Ta3NbSe10 (Pm)

This crystal was derived from Ta2O5 (Pmmn) by replacing 25% of the Ta by Nb in an ordered pattern, then replacing O by Se.

How was it computed?
Structure relaxed by PBEsol in our DFT code. Also run on that structure: r2SCAN (our DFT code) and RPBE (VASP).

Computing times, on virtual CPUs of a shared Intel Xeon (Granite Rapids) server
Method | k-points | One run
PBEsol (our DFT code) | 7×2×7 | 4.4 min on 2 CPUs
RPBE (VASP) | 7×2×7 | not given
r2SCAN (our DFT code) | 7×2×7 | 4.2 min on 2 CPUs
One run is the wall time to compute the 14-atom cell from scratch, at fixed geometry with those k-points, plus any analysis of its bands, orbitals and charges, which differs between methods.

The cell's proportions changed by 31% as it relaxed.

Where are the atoms?
The crystal is monoclinic (Pm). Its primitive cell in fractional coordinates:
a, b, c = 4.745, 15.251, 5.992 Å; α, β, γ = 89.96°, 90°, 90°
Se 0.5 0.1788 0.9625
Se 0 0.3227 0.0329
Se 0 0.6782 0.0342
Se 0.5 0.8216 0.968
Se 0 0.8524 0.4938
Se 0.5 0.6468 0.5096
Se 0.5 0.3533 0.5063
Se 0.5 0.4998 0.034
Se 0 0.9996 0.9671
Se 0 0.1486 0.4908
Nb 0 0.1507 0.1141
Ta 0.5 0.3485 0.8841
Ta 0.5 0.6506 0.8869
Ta 0 0.8483 0.1158

What does the calculation predict?
Property | Method and value
Band gap (eV) | PBEsol gives 0.42, r2SCAN gives 0.71, RPBE gives 0.50
Formation energy (eV/atom) | PBEsol gives −0.380
Volume per atom (Å³) | PBEsol gives 30.97

In PBEsol the gap is indirect; the valence edge is mainly Se p; the conduction edge is mainly Ta d and Nb d. The machine-learned potential MACE-MPA-0 has no result, as it relaxes the crystal to another structure.